Crystal record: KRu2S6 (Fd-3m)

KRu2S6 was built from CsOs2S6 (Fd-3m; itself made from CsOs2O6 by substitution) by replacing Cs by K, then replacing Os by Ru.

The geometry is from PBE (GPAW, 550 eV cutoff) under symmetry constraints. Values from the machine-learned potential MACE-MPA-0 follow a separate relaxation.

Computing times, on virtual CPUs of a shared server
Method | k-points | One run
PBE (GPAW) | 5×5×5 | 3 min on 8 CPUs
MACE-MPA-0 | n/a | under 1 s on 1 CPU
One run is the wall time to compute the 18-atom cell from scratch, at fixed geometry with those k-points, plus any analysis of its bands, orbitals and charges, which differs between methods.

A machine-learned potential finds that this structure, once disturbed, distorts and gains at least 144 meV per atom. The density of states is a broadened average over interpolated bands, and can be 20% or more from the value at the Fermi level itself. The formation energy's elemental references include the S8 molecule.

Method | Formation energy (eV/atom) | Volume per atom (Å³) | Bulk modulus (GPa) | Density of states within 0.4 eV of E_F (states/eV per atom)
PBE | −0.121 | 23.08 | n/a | 1.04
MACE-MPA-0 | −0.194 | 22.25 | 44 | n/a

It has no band gap in PBE, and the states at the Fermi level are mainly Ru d and S p.

At 0 K, MACE-MPA-0 finds it unstable, with imaginary vibration at the zone centre (down to 93i cm⁻¹).

The crystal is cubic (Fd-3m). Its primitive cell in POSCAR format:
KRu2S6
1.0
0 5.9222 5.9222
5.9222 0 5.9222
5.9222 5.9222 0
S K Ru
12 2 4
Direct
0.2874 0.7126 0.7126
0.5374 0.9626 0.9626
0.7126 0.7126 0.2874
0.7126 0.2874 0.2874
0.9626 0.5374 0.9626
0.5374 0.5374 0.9626
0.9626 0.9626 0.5374
0.9626 0.5374 0.5374
0.2874 0.7126 0.2874
0.7126 0.2874 0.7126
0.5374 0.9626 0.5374
0.2874 0.2874 0.7126
0.25 0.25 0.25
0 0 0
0.125 0.625 0.625
0.625 0.625 0.125
0.625 0.625 0.625
0.625 0.125 0.625